Relaxed structures: Mn3Co

Films of Mn3Co with (0001) faces were cut to different thicknesses. Each has the bulk's composition, and bare surfaces. The in-plane lattice was held at the bulk's, and all atoms relaxed.

The (0001) surface of Mn3Co (P63/mmc), 3.9 Å film, relaxed in r2SCAN:
8
Lattice="4.9189 0 0 -2.4594 4.2599 0 0 0 14.9485" pbc="T T F"
Co 2.459 1.42 6.532
Mn 0 1.41 6.596
Mn -1.238 3.555 6.596
Mn 1.238 3.555 6.596
Mn 1.221 0.705 8.352
Mn 3.698 0.705 8.352
Co 0 2.84 8.416
Mn 2.459 2.85 8.352

The (0001) surface of Mn3Co (P63/mmc), 3.9 Å film, relaxed in PBEsol:
8
Lattice="4.9059 0 0 -2.4529 4.2486 0 0 0 14.9485" pbc="T T F"
Co 2.453 1.416 6.545
Mn 0 1.402 6.592
Mn -1.239 3.548 6.592
Mn 1.239 3.548 6.592
Mn 1.214 0.701 8.356
Mn 3.692 0.701 8.356
Co 0 2.832 8.404
Mn 2.453 2.846 8.356

The (0001) surface of Mn3Co (P63/mmc), 5.8 Å film, spin-polarized, relaxed in r2SCAN:
12
Lattice="4.9189 0 0 -2.4594 4.2599 0 0 0 16.897" pbc="T T F"
Mn 0 1.429 6.044
Mn -1.222 3.546 6.044
Mn 1.222 3.546 6.044
Co 2.459 1.42 6.483
Mn 1.223 0.706 8.448
Mn 3.696 0.706 8.448
Co 0 2.84 8.448
Mn 2.459 2.848 8.448
Co 2.459 1.42 10.414
Mn 0 1.429 10.853
Mn -1.222 3.546 10.853
Mn 1.222 3.546 10.853

The (0001) surface of Mn3Co (P63/mmc), 5.8 Å film, spin-polarized, relaxed in PBEsol (doubtful):
12
Lattice="4.9059 0 0 -2.4529 4.2486 0 0 0 16.897" pbc="T T F"
Co 2.453 1.416 6.541
Mn 0 1.402 6.555
Mn -1.239 3.548 6.555
Mn 1.239 3.548 6.555
Mn 1.193 0.689 8.448
Mn 3.713 0.689 8.448
Co 0 2.832 8.448
Mn 2.453 2.871 8.448
Mn 0 1.402 10.342
Mn -1.239 3.548 10.342
Mn 1.239 3.548 10.342
Co 2.453 1.416 10.356

The (0001) surface of Mn3Co (P63/mmc), 7.8 Å film, relaxed in r2SCAN:
16
Lattice="4.9189 0 0 -2.4594 4.2599 0 0 0 18.8454" pbc="T T F"
Co 2.459 1.42 6.484
Mn 0 1.411 6.589
Mn -1.237 3.554 6.589
Mn 1.237 3.554 6.589
Mn 1.182 0.682 8.387
Mn 3.737 0.682 8.387
Mn 2.459 2.895 8.387
Co 0 2.84 8.472
Co 2.459 1.42 10.373
Mn 0 1.365 10.459
Mn -1.278 3.578 10.459
Mn 1.278 3.578 10.459
Mn 1.222 0.706 12.256
Mn 3.697 0.706 12.256
Mn 2.459 2.849 12.256
Co 0 2.84 12.361

The (0001) surface of Mn3Co (P63/mmc), 7.8 Å film, relaxed in PBEsol:
16
Lattice="4.9059 0 0 -2.4529 4.2486 0 0 0 18.8454" pbc="T T F"
Co 2.453 1.416 6.513
Mn 0 1.403 6.59
Mn -1.238 3.547 6.59
Mn 1.238 3.547 6.59
Mn 1.184 0.683 8.394
Mn 3.722 0.683 8.394
Mn 2.453 2.882 8.394
Co 0 2.832 8.475
Co 2.453 1.416 10.37
Mn 0 1.367 10.451
Mn -1.269 3.565 10.451
Mn 1.269 3.565 10.451
Mn 1.215 0.701 12.255
Mn 3.691 0.701 12.255
Co 0 2.832 12.332
Mn 2.453 2.846 12.255
